Crystal record: LaRu12B6 (R-3m)

This crystal was modelled from LaCo12B6 (R-3m) by replacing Co by Ru.

Method
Structure relaxed by PBEsol in a DFT program. Relaxed separately: the hybrid HSE06 and the machine-learned potential SevenNet-0.

Computing times, on virtual CPUs of a shared AMD EPYC server
Method | k-points | One run
PBEsol | 6×6×6 | 63 s on 1 CPU
r2SCAN | 6×6×6 | 53 s on 1 CPU
HSE06 | 6×6×6 | 51 s on 12 CPUs
SevenNet-0 | n/a | under 1 s on 1 CPU
One run is the wall time to compute the 19-atom cell from scratch, at fixed geometry with those k-points, plus any analysis of its bands, orbitals and charges, which differs between methods.

HSE06 tends to make a metal's bands too wide and its moments too large, so a GGA is often nearer to measurement. The density of states is a broadened average over interpolated bands, and can be 20% or more from the value at the Fermi level itself.

Structure
The crystal is trigonal (R-3m). Its primitive cell in POSCAR format:
LaRu12B6
1.0
5.0053 2.8898 2.6928
-5.0053 2.8898 2.6928
0 -5.7796 2.6928
B Ru La
6 12 1
Direct
0.7644 0.3133 0.7644
0.2356 0.6867 0.2356
0.7644 0.7644 0.3133
0.2356 0.2356 0.6867
0.3133 0.7644 0.7644
0.6867 0.2356 0.2356
0.8679 0.1321 0.5
0.1321 0.8679 0.5
0.5 0.8679 0.1321
0.5 0.1321 0.8679
0.1321 0.5 0.8679
0.8679 0.5 0.1321
0.4542 0.1844 0.4542
0.5458 0.8156 0.5458
0.4542 0.4542 0.1844
0.5458 0.5458 0.8156
0.1844 0.4542 0.4542
0.8156 0.5458 0.5458
0 0 0

Stability
At 0 K, PBEsol finds no imaginary vibration at the zone centre, though SevenNet-0 finds it unstable, with imaginary vibration at the zone centre (down to 34i cm⁻¹).

Properties
Formation energy (eV/atom): PBEsol gives −0.248, HSE06 gives −0.314, SevenNet-0 gives −0.263
Volume per atom (Å³): PBEsol gives 12.30, HSE06 gives 12.30, SevenNet-0 gives 12.71
Bulk modulus (GPa): PBEsol gives 268, SevenNet-0 gives 201
Density of states within 0.4 eV of E_F (states/eV per atom): PBEsol gives 0.74, HSE06 gives 0.51

It has no band gap in PBEsol, and the states at the Fermi level are mainly Ru d. It has none in HSE06 either.